Computed properties of Pb3Be4S3Te4 (R3m)

This crystal was derived from Cd3Zn4S3Te4 (R3m; itself made from ZnTe by substitution) by replacing Cd by Hg, then replacing Zn by Be, then replacing Hg by Pb.

VASP relaxed the cell in r2SCAN, with PBE PAW potentials (Be, S, Te, Pb_d), a 450 eV cutoff, Gaussian smearing of 0.1 eV. A copy was also relaxed with PBEsol (VASP) and the machine-learned potential PET-OMat-S.

Computing times, on virtual CPUs of a shared Intel Xeon server
Method | k-points | One run
r2SCAN (VASP) | 10×10×10 | 6.5 min on 16 CPUs
PBEsol (VASP) | 10×10×10 | 4.1 min on 16 CPUs
MGGAC (VASP) | 10×10×10 | 4.1 min on 12 CPUs
PET-OMat-S | n/a | under 1 s on 1 CPU
One run is the wall time to compute the 14-atom cell from scratch, at fixed geometry with those k-points, plus any analysis of its bands, orbitals and charges, which differs between methods.

An atom moved by 1.0 Å as the cell relaxed, so its bonds may not be those that it was built with. The cell's proportions changed by 25% as it relaxed. A machine-learned potential finds that this structure, once disturbed, distorts and gains at least 47 meV per atom. The formation energy's elemental references include the S8 molecule. The density of states is a broadened average over interpolated bands, and can be 20% or more from the value at the Fermi level itself.

The crystal is trigonal (R3m). Its primitive cell in fractional coordinates:
a, b, c = 3.877, 3.877, 28.819 Å; α, β, γ = 93.86°, 93.86°, 60°
S 0.9769 0.9769 0.9307
S 0.5444 0.5444 0.6333
S 0.6748 0.6748 0.0243
Be 0.6501 0.6501 0.9503
Be 0.9525 0.9525 0.8575
Be 0.0529 0.0529 0.1586
Be 0.3477 0.3477 0.0432
Pb 0.2285 0.2285 0.6855
Pb 0.504 0.504 0.512
Pb 0.771 0.771 0.3129
Te 0.274 0.274 0.8219
Te 0.8151 0.8151 0.4452
Te 0.0816 0.0816 0.2449
Te 0.3766 0.3766 0.1297

Method | Formation energy (eV/atom) | Volume per atom (Å³) | Density of states within 0.4 eV of E_F (states/eV per atom)
r2SCAN | −0.454 | 26.72 | 0.18
PBEsol | −0.338 | 25.18 | 0.24
PET-OMat-S | −0.367 | 26.65 | n/a

It has no band gap in r2SCAN, and the states at the Fermi level are mainly Te p and Pb p.

At 0 K, PET-OMat-S finds a vibration that is very soft or unstable.